Relaxed structures: Ni2AuIn2

Films of Ni2AuIn2 were cut with (100) or (101) faces. Each has the bulk's composition, and bare surfaces. Indices refer to the conventional cell of the ordered crystal (P4/mbm). The in-plane lattice was held at the bulk's, and all atoms relaxed.

Ni2AuIn2 (P4/mbm), relaxed in PBEsol:
{"group": "P4/mbm", "cell": {"a": 6.899, "c": 3.301}, "sites": [["Au", "2a", 0, 0, 0], ["In", "4h", 0.1677, 0.3323, 0.5], ["Ni", "4g", 0.1294, 0.6294, 0]]}

The (100) surface of Ni2AuIn2 (P4/mbm), 13.7 Å film, relaxed in r2SCAN:
20
Lattice="6.934 0 0 0 3.3255 0 0 0 25.5988" pbc="T T F"
In 2.117 1.663 6.575
Ni 4.226 0 6.754
Au 6.849 0 7.47
Ni 2.616 0 8.565
In 4.727 1.663 8.702
In 1.19 1.663 9.917
Ni 6.079 0 10.185
Au 3.542 0 11.068
Ni 0.956 0 11.959
In 5.836 1.663 12.245
In 2.369 1.663 13.353
Ni 4.423 0 13.64
Au 0.075 0 14.531
Ni 2.612 0 15.414
In 4.657 1.663 15.682
In 1.26 1.663 16.897
Ni 6.083 0 17.034
Au 3.382 0 18.129
Ni 0.759 0 18.845
In 5.584 1.663 19.024

The (100) surface of Ni2AuIn2 (P4/mbm), 13.7 Å film, relaxed in PBEsol:
20
Lattice="6.8991 0 0 0 3.3011 0 0 0 25.5988" pbc="T T F"
In 2.115 1.651 6.589
Ni 4.232 0 6.78
Au 6.831 0 7.531
Ni 2.601 0 8.571
In 4.694 1.651 8.734
In 1.183 1.651 9.925
Ni 6.044 0 10.203
Au 3.512 0 11.075
Ni 0.939 0 11.961
In 5.793 1.651 12.252
In 2.343 1.651 13.347
Ni 4.389 0 13.638
Au 0.062 0 14.524
Ni 2.594 0 15.396
In 4.633 1.651 15.674
In 1.245 1.651 16.864
Ni 6.051 0 17.028
Au 3.382 0 18.068
Ni 0.783 0 18.818
In 5.565 1.651 19.01

The (101) surface of Ni2AuIn2 (P4/mbm), 12.0 Å film, relaxed in r2SCAN:
40
Lattice="6.934 0 0 0 7.6901 0 0 0 24.505" pbc="T T F"
In 1.253 0.807 6.556
In 5.91 3.301 7.236
Ni 4.467 5.343 7.212
Au 0.025 6.023 7.266
In 2.216 4.218 7.788
Ni 2.596 6.729 7.786
Ni 5.961 0.77 7.955
Au 3.486 1.572 8.2
Ni 0.838 2.273 8.724
In 4.661 6.677 9.301
Ni 4.406 3.923 9.378
In 1.012 7.469 9.678
Au 0.012 4.639 10.059
In 5.747 1.906 10.394
Ni 2.549 5.46 10.374
In 2.385 2.815 10.725
Ni 5.97 7.136 11.488
Au 3.388 0.121 11.636
In 4.642 4.994 11.938
Ni 0.882 1.071 11.985
Ni 4.349 2.391 12.52
In 1.175 6.158 12.567
Au 6.855 3.34 12.869
Ni 2.503 4.016 13.018
In 5.852 0.646 13.78
In 2.28 1.556 14.111
Ni 6.016 5.692 14.131
Au 3.479 6.512 14.446
In 4.479 3.683 14.827
Ni 0.939 7.229 15.127
In 1.194 4.475 15.204
Ni 4.305 1.189 15.781
Au 0.019 1.89 16.305
Ni 2.494 2.691 16.55
Ni 6.063 4.423 16.719
In 5.683 6.934 16.717
Au 3.492 5.129 17.239
In 2.444 0.161 17.269
Ni 1 5.809 17.293
In 4.72 2.655 17.949

The (101) surface of Ni2AuIn2 (P4/mbm), 12.0 Å film, relaxed in PBEsol:
40
Lattice="6.8991 0 0 0 7.6481 0 0 0 24.505" pbc="T T F"
In 1.222 0.843 6.585
Ni 4.452 5.339 7.225
In 5.878 3.295 7.275
Au 0.035 6.002 7.332
In 2.21 4.215 7.815
Ni 2.589 6.726 7.771
Ni 5.917 0.772 7.983
Au 3.454 1.582 8.241
Ni 0.83 2.28 8.769
In 4.619 6.652 9.319
Ni 4.38 3.911 9.395
In 1.03 7.44 9.682
Au 0.01 4.627 10.077
In 5.707 1.896 10.41
Ni 2.535 5.428 10.397
In 2.381 2.8 10.751
Ni 5.954 7.085 11.471
Au 3.385 0.107 11.672
In 4.624 4.963 11.936
Ni 0.881 1.061 11.968
Ni 4.331 2.381 12.537
In 1.175 6.128 12.569
Au 6.834 3.336 12.833
Ni 2.504 4.006 13.034
In 5.831 0.642 13.754
In 2.257 1.546 14.095
Ni 5.985 5.663 14.108
Au 3.46 6.464 14.428
In 4.479 3.651 14.823
Ni 0.931 7.179 15.11
In 1.17 4.439 15.186
Ni 4.279 1.163 15.736
Au 0.005 1.861 16.264
Ni 2.467 2.671 16.522
Ni 6.038 4.364 16.734
In 5.659 6.875 16.69
In 2.429 0.148 17.23
Au 3.484 5.089 17.173
Ni 1.002 5.751 17.28
In 4.671 2.6 17.92
